Y2CF (R-3m)

This crystal was modelled from La2CF (R-3m; itself made from La2CCl by substitution) by replacing La by Y.

Method
Structure relaxed by PBEsol in the program Quantum ESPRESSO. Relaxed separately: the machine-learned potential PET-MAD-S 1.6 and LDA (VASP).

Computing times, on virtual CPUs of a shared server
Method | k-points | One run
PBEsol (Quantum ESPRESSO) | 13×13×13 | 2.1 min on 8 CPUs
LDA (VASP) | 13×13×13 | not given
PET-MAD-S 1.6 | n/a | under 1 s on 1 CPU
One run is the wall time to compute the 4-atom cell from scratch, at fixed geometry with those k-points, plus any analysis of its bands, orbitals and charges, which differs between methods.

A machine-learned potential finds that this structure, once disturbed, distorts and gains at least 29 meV per atom. The density of states is a broadened average over interpolated bands, and can be 20% or more from the value at the Fermi level itself. The formation energy's elemental references include diamond-cubic C.

Properties
Property | Method and value
Formation energy (eV/atom) | PBEsol gives −1.610, PET-MAD-S 1.6 gives −1.799, LDA gives −1.733
Volume per atom (Å³) | PBEsol gives 15.71, PET-MAD-S 1.6 gives 16.52, LDA gives 15.13
Bulk modulus (GPa) | PET-MAD-S 1.6 gives 70
Density of states within 0.4 eV of E_F (states/eV per atom) | PBEsol gives 0.37, LDA gives 0.35

It has no band gap in PBEsol, and the states at the Fermi level are mainly Y d.

Stability
At 0 K, PET-MAD-S 1.6 finds no imaginary vibration in a supercell of 32 atoms.

Structure
The crystal is trigonal (R-3m). Its primitive cell in fractional coordinates:
a, b, c = 6.118, 6.118, 6.118 Å; α, β, γ = 33.71°, 33.71°, 33.71°
C 0.5 0.5 0.5
F 0 0 0
Y 0.759 0.759 0.759
Y 0.241 0.241 0.241